Relaxed structures: Ti2MoN3

In Ti2MoN3, every Ti atom was replaced by Cr, Zr or Hf. Each began in the structure of Ti2MoN3, and the atoms and the lattice relaxed within its symmetry.

Zr2MoN3 (P-3m1), unstable to distortion according to a learned potential, relaxed in PBEsol (VASP):
{"group": "P-3m1", "cell": {"a": 3.182, "c": 7.603}, "sites": [["Mo", "1a", 0, 0, 0], ["N", "1b", 0, 0, 0.5], ["N", "2d", "1/3", "2/3", 0.8434], ["Zr", "2d", "1/3", "2/3", 0.3242]]}

Zr2MoN3 (P-3m1), held on the lattice of Ti2MoN3, relaxed in PBEsol (VASP):
{"group": "P-3m1", "cell": {"a": 2.958, "c": 7.501}, "sites": [["Mo", "1a", 0, 0, 0], ["N", "1b", 0, 0, 0.5], ["N", "2d", "1/3", "2/3", 0.8435], ["Zr", "2d", "1/3", "2/3", 0.329]]}
